Tetragonal RuCo4In2Ga from first principles

RuCo4In2Ga was derived from FeCo4Ga3 (P4/mmm) by replacing Fe by Ru, then replacing 66.7% of the Ga by In in an ordered pattern.

VASP relaxed the cell in PBEsol, with PBE PAW potentials (Co, Ga_d, Ru_pv, In_d), a 450 eV cutoff, Gaussian smearing of 0.1 eV. That geometry also served for r2SCAN (VASP). A copy was also relaxed with the machine-learned potential PET-OMat-S.

Computing times, on virtual CPUs of a shared Intel Xeon server
Method | k-points | One run
PBEsol (VASP) | 8×8×8 | 6.4 min on 16 CPUs
r2SCAN (VASP) | 8×8×8 | 13 min on 16 CPUs
PET-OMat-S | n/a | under 1 s on 1 CPU
One run is the wall time to compute the 16-atom cell from scratch, at fixed geometry with those k-points, plus any analysis of its bands, orbitals and charges, which differs between methods.

The density of states is a broadened average over interpolated bands, and can be 20% or more from the value at the Fermi level itself. The spins were started parallel, and another order may lie lower.

The crystal is tetragonal (I4mm). Its primitive cell in extended XYZ format, in Å:
16
Lattice="-2.934 2.934 0 -2.934 -2.934 0 2.934 0 12.2899" pbc="T T T"
Ru 0 0 0.059
Ru -2.934 0 0.082
Co -1.467 -1.467 1.517
Co -1.467 1.467 1.517
Co -1.467 -1.467 10.961
Co -1.467 1.467 10.961
Co -1.467 -1.467 4.566
Co -1.467 1.467 4.566
Co -1.467 -1.467 7.542
Co -1.467 1.467 7.542
Ga 0 0 6.089
Ga -2.934 0 3.029
In -2.934 0 6.061
In 0 0 3.05
In 0 0 9.239
In -2.934 0 9.25

At 0 K, PET-OMat-S finds a vibration that is very soft or unstable. In PBEsol it is unstable against its elements.

Property | PBEsol | PET-OMat-S | r2SCAN
Formation energy (eV/atom) | 0.090 | 0.120 | n/a
Spin moment per atom (μB) | 0.45 | n/a | 0.73
Volume per atom (Å³) | 13.22 | 13.91 | n/a
Density of states within 0.4 eV of E_F (states/eV per atom) | 0.93 | n/a | 0.56

It has no band gap in PBEsol, and the states at the Fermi level are mainly Co d and Ru d.